Relaxed structures: ScAgZn2

In ScAgZn2, one Sc atom in 8 was replaced by La, Lu or Hf. All runs used one cell of 32 atoms, in which the atoms and the lattice relaxed.

ScAgZn2 (Fm-3m), relaxed in r2SCAN (our DFT code):
{"group": "Fm-3m", "cell": {"a": 6.399}, "sites": [["Ag", "4b", 0, 0, 0.5], ["Sc", "4a", 0, 0, 0], ["Zn", "8c", 0.25, 0.25, 0.25]]}

ScAgZn2 (Fm-3m), relaxed in SOGGA11 (VASP):
{"group": "Fm-3m", "cell": {"a": 6.59}, "sites": [["Ag", "4b", 0, 0, 0.5], ["Sc", "4a", 0, 0, 0], ["Zn", "8c", 0.25, 0.25, 0.25]]}

ScAgZn2 (Fm-3m), relaxed in r2SCAN+SOC (our DFT code):
{"group": "Fm-3m", "cell": {"a": 6.399}, "sites": [["Ag", "4b", 0, 0, 0.5], ["Sc", "4a", 0, 0, 0], ["Zn", "8c", 0.25, 0.25, 0.25]]}

La substituting for Sc in ScAgZn2 (Fm-3m), 1 in 8, relaxed in r2SCAN (our DFT code):
{"group": "Fm-3m", "cell": {"a": 12.944}, "sites": [["Ag", "8c", 0.25, 0.25, 0.25], ["Ag", "24e", 0, 0, 0.2545], ["La", "4a", 0, 0, 0], ["Sc", "4b", 0, 0, 0.5], ["Sc", "24d", 0, 0.25, 0.25], ["Zn", "32f", 0.1251, 0.1251, 0.3749], ["Zn", "32f", 0.131, 0.131, 0.131]]}

La substituting for Sc in ScAgZn2 (Fm-3m), 1 in 8, relaxed in PBEsol (our DFT code):
{"group": "Fm-3m", "cell": {"a": 12.832}, "sites": [["Ag", "8c", 0.25, 0.25, 0.25], ["Ag", "24e", 0, 0, 0.2541], ["La", "4a", 0, 0, 0], ["Sc", "4b", 0, 0, 0.5], ["Sc", "24d", 0, 0.25, 0.25], ["Zn", "32f", 0.125, 0.125, 0.375], ["Zn", "32f", 0.1306, 0.1306, 0.1306]]}

La substituting for Sc in ScAgZn2 (Fm-3m), 1 in 8, relaxed in SOGGA11 (VASP):
{"group": "Fm-3m", "cell": {"a": 13.289}, "sites": [["Ag", "8c", 0.25, 0.25, 0.25], ["Ag", "24e", 0, 0, 0.2545], ["La", "4a", 0, 0, 0], ["Sc", "4b", 0, 0, 0.5], ["Sc", "24d", 0, 0.25, 0.25], ["Zn", "32f", 0.125, 0.125, 0.375], ["Zn", "32f", 0.1291, 0.1291, 0.1291]]}

La substituting for Sc in ScAgZn2 (Fm-3m), 1 in 8, relaxed in r2SCAN+SOC (our DFT code):
{"group": "Fm-3m", "cell": {"a": 12.944}, "sites": [["Ag", "8c", 0.25, 0.25, 0.25], ["Ag", "24e", 0, 0, 0.2546], ["La", "4a", 0, 0, 0], ["Sc", "4b", 0, 0, 0.5], ["Sc", "24d", 0, 0.25, 0.25], ["Zn", "32f", 0.1251, 0.1251, 0.3749], ["Zn", "32f", 0.131, 0.131, 0.131]]}

Lu substituting for Sc in ScAgZn2 (Fm-3m), 1 in 8, relaxed in r2SCAN (our DFT code):
{"group": "Fm-3m", "cell": {"a": 12.833}, "sites": [["Ag", "8c", 0.25, 0.25, 0.25], ["Ag", "24e", 0, 0, 0.2502], ["Lu", "4a", 0, 0, 0], ["Sc", "4b", 0, 0, 0.5], ["Sc", "24d", 0, 0.25, 0.25], ["Zn", "32f", 0.125, 0.125, 0.375], ["Zn", "32f", 0.1271, 0.1271, 0.1271]]}

Lu substituting for Sc in ScAgZn2 (Fm-3m), 1 in 8, relaxed in PBEsol (our DFT code):
{"group": "Fm-3m", "cell": {"a": 12.731}, "sites": [["Ag", "8c", 0.25, 0.25, 0.25], ["Ag", "24e", 0, 0, 0.2502], ["Lu", "4a", 0, 0, 0], ["Sc", "4b", 0, 0, 0.5], ["Sc", "24d", 0, 0.25, 0.25], ["Zn", "32f", 0.1249, 0.1249, 0.3751], ["Zn", "32f", 0.1271, 0.1271, 0.1271]]}

Lu substituting for Sc in ScAgZn2 (Fm-3m), 1 in 8, relaxed in SOGGA11 (VASP):
{"group": "Fm-3m", "cell": {"a": 13.218}, "sites": [["Ag", "8c", 0.25, 0.25, 0.25], ["Ag", "24e", 0, 0, 0.2501], ["Lu", "4a", 0, 0, 0], ["Sc", "4b", 0, 0, 0.5], ["Sc", "24d", 0, 0.25, 0.25], ["Zn", "32f", 0.1249, 0.1249, 0.3751], ["Zn", "32f", 0.1275, 0.1275, 0.1275]]}

Lu substituting for Sc in ScAgZn2 (Fm-3m), 1 in 8, relaxed in r2SCAN+SOC (our DFT code):
{"group": "Fm-3m", "cell": {"a": 12.832}, "sites": [["Ag", "8c", 0.25, 0.25, 0.25], ["Ag", "24e", 0, 0, 0.2502], ["Lu", "4a", 0, 0, 0], ["Sc", "4b", 0, 0, 0.5], ["Sc", "24d", 0, 0.25, 0.25], ["Zn", "32f", 0.125, 0.125, 0.375], ["Zn", "32f", 0.1271, 0.1271, 0.1271]]}

Hf substituting for Sc in ScAgZn2 (Fm-3m), 1 in 8, relaxed in r2SCAN (our DFT code):
{"group": "Fm-3m", "cell": {"a": 12.794}, "sites": [["Ag", "8c", 0.25, 0.25, 0.25], ["Ag", "24e", 0, 0, 0.2506], ["Hf", "4a", 0, 0, 0], ["Sc", "4b", 0, 0, 0.5], ["Sc", "24d", 0, 0.25, 0.25], ["Zn", "32f", 0.1247, 0.1247, 0.1247], ["Zn", "32f", 0.125, 0.125, 0.375]]}

Hf substituting for Sc in ScAgZn2 (Fm-3m), 1 in 8, relaxed in PBEsol (our DFT code):
{"group": "Fm-3m", "cell": {"a": 12.694}, "sites": [["Ag", "8c", 0.25, 0.25, 0.25], ["Ag", "24e", 0, 0, 0.2504], ["Hf", "4a", 0, 0, 0], ["Sc", "4b", 0, 0, 0.5], ["Sc", "24d", 0, 0.25, 0.25], ["Zn", "32f", 0.125, 0.125, 0.125], ["Zn", "32f", 0.125, 0.125, 0.375]]}

Hf substituting for Sc in ScAgZn2 (Fm-3m), 1 in 8, relaxed in SOGGA11 (VASP):
{"group": "Fm-3m", "cell": {"a": 13.17}, "sites": [["Ag", "8c", 0.25, 0.25, 0.25], ["Ag", "24e", 0, 0, 0.2511], ["Hf", "4a", 0, 0, 0], ["Sc", "4b", 0, 0, 0.5], ["Sc", "24d", 0, 0.25, 0.25], ["Zn", "32f", 0.1243, 0.1243, 0.1243], ["Zn", "32f", 0.1251, 0.1251, 0.3749]]}

Hf substituting for Sc in ScAgZn2 (Fm-3m), 1 in 8, relaxed in r2SCAN+SOC (our DFT code):
{"group": "Fm-3m", "cell": {"a": 12.792}, "sites": [["Ag", "8c", 0.25, 0.25, 0.25], ["Ag", "24e", 0, 0, 0.2506], ["Hf", "4a", 0, 0, 0], ["Sc", "4b", 0, 0, 0.5], ["Sc", "24d", 0, 0.25, 0.25], ["Zn", "32f", 0.1247, 0.1247, 0.1247], ["Zn", "32f", 0.125, 0.125, 0.375]]}
